Orthorhombic Sc6ZrTi from first principles

This crystal was modelled from Sc3Zr (Pmmn) by replacing 50% of the Zr by Hf in an ordered pattern, then replacing Hf by Ti.

r2SCAN: meta-GGA DFT (our DFT code), gave the structure
HSE06: hybrid DFT (our DFT code), at the r2SCAN geometry
PBEsol: plane-wave DFT (our DFT code), relaxed for itself

Computing times, on virtual CPUs of a shared AMD EPYC server
Method | k-points | One run
r2SCAN (our DFT code) | 8×6×7 | 2 min on 4 CPUs
r2SCAN (VASP) | 8×6×7 | not given
PBEsol (our DFT code) | 8×6×7 | 2.4 min on 1 CPU
rSCAN (VASP) | 8×6×7 | not given
HSE06 (our DFT code) | 7×5×6 | 2.7 min on 8 CPUs
PBEsol+DMFT (w2dynamics) | 8×6×6 | not given
One run is the wall time to compute the 8-atom cell from scratch, at fixed geometry with those k-points, plus any analysis of its bands, orbitals and charges, which differs between methods. DMFT's k-points and times are for primitive cells, which can have fewer atoms, and one run covers its bands and all the iterations of its loop.

r2SCAN tends to overstate a metal's moments. HSE06 tends to make a metal's bands too wide and its moments too large, so a GGA is often nearer to measurement. The density of states is a broadened average over interpolated bands, and can be 20% or more from the value at the Fermi level itself. Bulk Sc6ZrTi was computed with parallel spins. At its relaxed geometry under PBEsol, one antiparallel start ends within 15 meV per magnetic atom, so the true order is left open. That test may not hold for r2SCAN, which finds much larger moments.

data_Sc6ZrTi
_symmetry_space_group_name_H-M 'Pmm2'
_symmetry_Int_Tables_number 25
_cell_length_a 5.171
_cell_length_b 6.472
_cell_length_c 5.65
_cell_angle_alpha 90
_cell_angle_beta 90
_cell_angle_gamma 90
loop_
_atom_site_label
_atom_site_fract_x
_atom_site_fract_y
_atom_site_fract_z
Sc1 0.5 0.5 0.1573
Sc2 0 0 0.8487
Sc3 0.5 0.2498 0.6675
Sc4 0 0.2462 0.3327
Ti1 0.5 0 0.1657
Zr1 0 0.5 0.8279

Method | Formation energy (eV/atom) | Spin moment per atom (μB) | Volume per atom (Å³) | Density of states at E_F (states/eV per atom)
r2SCAN | 0.020 | 0.38 | 23.64 | 1.18
HSE06 | n/a | 0.46 | n/a | 0.70
PBEsol | 0.037 | 0.16 | 22.38 | 1.69

It has no band gap in r2SCAN, and the states at the Fermi level are mainly Sc d. It has none in HSE06 either. rSCAN in the program VASP disagrees on the spin moment per atom, giving 0.00 μB. Dynamical mean-field theory (PBEsol+DMFT in w2dynamics; U = 3.7 eV and J = 0.57 eV on Ti d) describes the paramagnet at 600 K. Such results depend on U and J. The paramagnet is a Fermi liquid. It has a mass enhancement of 1.1 and no large unscreened d moment.

At 0 K, the machine-learned potential MACE-MPA-0 finds no imaginary vibration in a supercell of 64 atoms.